Relaxed structures: Hf3Mo3Sn2

Biaxial strain was applied to Hf3Mo3Sn2 in the (11-20) plane. Positive strain is tensile. Indices refer to the conventional cell of the ordered crystal (R32). On the cubic axes of the simpler crystal in which Mo and Hf aren't told apart, (11-20) is of the type {110}. The atoms and the rest of the lattice relaxed, so that the only stress is the imposed one.

Hf3Mo3Sn2 (R32), relaxed in PBEsol (Quantum ESPRESSO):
{"group": "R32", "cell": {"a": 7.505, "c": 9.027}, "sites": [["Hf", "9d", 0, 0.2562, 0], ["Mo", "9e", 0, 0.7423, 0.5], ["Sn", "6c", 0, 0, 0.2577]]}

Hf3Mo3Sn2 (R32), -2.4% biaxial strain in the (11-20) plane, relaxed in r2SCAN (VASP):
{"group": "C2", "cell": {"a": 7.3, "b": 7.745, "c": 5.187, "beta": 90.78}, "sites": [["Hf", "2a", 0, 0.7482, 0], ["Hf", "4c", 0.13, 0.1312, 0.7447], ["Mo", "2b", 0, 0.7592, 0.5], ["Mo", "4c", 0.1338, 0.3663, 0.2468], ["Sn", "4c", 0.2397, 0.4987, 0.7453]]}

Hf3Mo3Sn2 (R32), -2.4% biaxial strain in the (11-20) plane, relaxed in PBEsol (Quantum ESPRESSO):
{"group": "C2", "cell": {"a": 7.238, "b": 7.697, "c": 5.149, "beta": 90.97}, "sites": [["Hf", "2a", 0, 0.7484, 0], ["Hf", "4c", 0.1296, 0.1309, 0.7453], ["Mo", "2b", 0, 0.7598, 0.5], ["Mo", "4c", 0.1339, 0.3664, 0.2458], ["Sn", "4c", 0.239, 0.4986, 0.7441]]}

Hf3Mo3Sn2 (R32), -1.2% biaxial strain in the (11-20) plane, relaxed in r2SCAN (VASP):
{"group": "C2", "cell": {"a": 7.39, "b": 7.649, "c": 5.251, "beta": 90.78}, "sites": [["Hf", "2a", 0, 0.7457, 0], ["Hf", "4c", 0.1294, 0.1303, 0.7438], ["Mo", "2b", 0, 0.7578, 0.5], ["Mo", "4c", 0.1316, 0.3687, 0.2457], ["Sn", "4c", 0.2417, 0.4993, 0.7447]]}

Hf3Mo3Sn2 (R32), -1.2% biaxial strain in the (11-20) plane, relaxed in PBEsol (Quantum ESPRESSO):
{"group": "C2", "cell": {"a": 7.327, "b": 7.603, "c": 5.212, "beta": 90.97}, "sites": [["Hf", "2a", 0, 0.7465, 0], ["Hf", "4c", 0.1289, 0.1298, 0.7447], ["Mo", "2b", 0, 0.7589, 0.5], ["Mo", "4c", 0.1322, 0.3682, 0.2446], ["Sn", "4c", 0.2402, 0.4993, 0.7433]]}

Hf3Mo3Sn2 (R32), +1.2% biaxial strain in the (11-20) plane, relaxed in r2SCAN (VASP):
{"group": "C2", "cell": {"a": 7.569, "b": 7.451, "c": 5.378, "beta": 90.78}, "sites": [["Hf", "2a", 0, 0.7392, 0], ["Hf", "4c", 0.1276, 0.1264, 0.7415], ["Mo", "2b", 0, 0.7557, 0.5], ["Mo", "4c", 0.1244, 0.3756, 0.2424], ["Sn", "4c", 0.2464, 0.5006, 0.7437]]}

Hf3Mo3Sn2 (R32), +1.2% biaxial strain in the (11-20) plane, relaxed in PBEsol (Quantum ESPRESSO):
{"group": "C2", "cell": {"a": 7.505, "b": 7.402, "c": 5.338, "beta": 90.97}, "sites": [["Hf", "2a", 0, 0.7411, 0], ["Hf", "4c", 0.1269, 0.1254, 0.743], ["Mo", "2b", 0, 0.7563, 0.5], ["Mo", "4c", 0.1236, 0.3751, 0.2383], ["Sn", "4c", 0.2448, 0.5008, 0.7409]]}

Hf3Mo3Sn2 (R32), +2.4% biaxial strain in the (11-20) plane, relaxed in r2SCAN (VASP):
{"group": "C2", "cell": {"a": 7.659, "b": 7.352, "c": 5.442, "beta": 90.78}, "sites": [["Hf", "2a", 0, 0.7352, 0], ["Hf", "4c", 0.126, 0.1239, 0.7405], ["Mo", "2b", 0, 0.7561, 0.5], ["Mo", "4c", 0.1226, 0.3796, 0.2469], ["Sn", "4c", 0.2485, 0.5007, 0.7452]]}

Hf3Mo3Sn2 (R32), +2.4% biaxial strain in the (11-20) plane, relaxed in PBEsol (Quantum ESPRESSO):
{"group": "C2", "cell": {"a": 7.593, "b": 7.307, "c": 5.402, "beta": 90.97}, "sites": [["Hf", "2a", 0, 0.7384, 0], ["Hf", "4c", 0.1256, 0.1227, 0.7425], ["Mo", "2b", 0, 0.7562, 0.5], ["Mo", "4c", 0.1207, 0.3788, 0.239], ["Sn", "4c", 0.2464, 0.5013, 0.741]]}

Hf3Mo3Sn2 (R32), +2.4% biaxial strain in the (11-20) plane, other dimensions held, relaxed in r2SCAN (VASP):
{"group": "C2", "cell": {"a": 7.659, "b": 7.552, "c": 5.442, "beta": 90.78}, "sites": [["Hf", "2a", 0, 0.7381, 0], ["Hf", "4c", 0.1281, 0.127, 0.7406], ["Mo", "2b", 0, 0.7558, 0.5], ["Mo", "4c", 0.1241, 0.3755, 0.2415], ["Sn", "4c", 0.2465, 0.5006, 0.7434]]}

Hf3Mo3Sn2 (R32), +2.4% biaxial strain in the (11-20) plane, other dimensions held, relaxed in PBEsol (Quantum ESPRESSO):
{"group": "C2", "cell": {"a": 7.593, "b": 7.505, "c": 5.402, "beta": 90.97}, "sites": [["Hf", "2a", 0, 0.7404, 0], ["Hf", "4c", 0.1273, 0.1256, 0.7427], ["Mo", "2b", 0, 0.7566, 0.5], ["Mo", "4c", 0.1225, 0.3749, 0.2351], ["Sn", "4c", 0.2446, 0.501, 0.7395]]}
